ZrCr2Pd9 (I4/mmm)

The starting structure is that of ZrNb2Pd9 (I4/mmm), with Nb replaced by Cr.

Method
VASP relaxed the atoms and the lattice in PBE, with PBE PAW potentials (Cr_pv, Zr_sv, Pd), a 520 eV cutoff, Gaussian smearing of 0.1 eV and 5×5×5 k-points along the computed cell's own vectors. The spins are collinear and spin–orbit coupling is left out, so no moment has an orbital part. An atom's moment is the part within a sphere round it, so the atoms' moments needn't add up to the cell's. In a test, such moments on V to Ni lay typically 0.2 to 0.4 μB from measured ordered moments. In a test, a search of spin orders like the one below ended with antiparallel spins for three in four known antiferromagnets, and with parallel ones for seven in eight ferromagnets.

Computing times, on virtual CPUs of a shared Intel Xeon server
Method | k-points | Work | Runs | Total CPU time
PBE (VASP) | 5×5×5 | 1 cell of 24 atoms, relaxed | 8 | 7.8 h
A total includes any relaxation, mostly from another method's geometry, and further runs for band edges, spin states, other properties or references, whose cells and meshes can differ.

The PBE formation energy is against the pure elements, each relaxed by the same method, and has no fitted corrections. In a test on known compounds, such values lay typically 0.05 eV per atom from measured enthalpies, and over 0.18 in one case of ten. It doesn't show whether the crystal is stable against other compounds.

Results
Property | Method and value
Net spin moment of the 24-atom cell | PBE gives 0.00 μB
Formation energy | PBE gives −0.319 eV/atom
Volume | PBE gives 15.50 Å³ per atom

In PBE the state given has antiparallel spins that cancel, and no gap or one of under 0.1 eV. Its spins started with sizes of 3 μB on Cr. The cell was doubled to hold this order. The crystal was first relaxed from a start with parallel spins, and two other patterns of signs were then tried at that geometry. The lower lay 147 meV per atom of Cr below the first state, so it was relaxed in its turn and is the one given. The first had parallel spins, with a net moment of 11.28 μB for this cell. An order that wasn't tried may lie lower. The relaxation kept the symmetry of the atoms and their starting spins. Any distortions of under 0.02 Å were then averaged out.

Structure
The crystal is tetragonal (I4/mmm). Its 24-atom cell in JSON:
{"lattice_angstrom": [[3.9676, 3.9676, 0.0], [-3.9676, 3.9676, 0.0], [1.9838, -1.9838, 11.8141]], "species": ["Cr", "Cr", "Cr", "Cr", "Zr", "Zr", "Pd", "Pd", "Pd", "Pd", "Pd", "Pd", "Pd", "Pd", "Pd", "Pd", "Pd", "Pd", "Pd", "Pd", "Pd", "Pd", "Pd", "Pd"], "fractional": [[0.5, 0.1686, 0.3372], [0.5, 0.8314, 0.6628], [0.0, 0.6686, 0.3372], [0.0, 0.3314, 0.6628], [0.0, 0.0, 0.0], [0.5, 0.5, 0.0], [0.25, 0.3356, 0.1712], [0.75, 0.5, 0.5], [0.25, 0.6644, 0.8288], [0.75, 0.3356, 0.1712], [0.25, 0.5, 0.5], [0.75, 0.6644, 0.8288], [0.5, 0.0, 0.0], [0.5, 0.6687, 0.3375], [0.5, 0.3313, 0.6625], [0.75, 0.8356, 0.1712], [0.25, 0.0, 0.5], [0.75, 0.1644, 0.8288], [0.25, 0.8356, 0.1712], [0.75, 0.0, 0.5], [0.25, 0.1644, 0.8288], [0.0, 0.5, 0.0], [0.0, 0.1687, 0.3375], [0.0, 0.8313, 0.6625]]}

Spin moments in μB, in the same order of atoms:
PBE: 3.11 −3.11 −3.11 3.11 0.00 0.00 0.00 0.00 0.00 0.00 0.00 0.00 0.00 −0.06 0.06 0.00 0.00 0.00 0.00 0.00 0.00 0.00 0.06 −0.06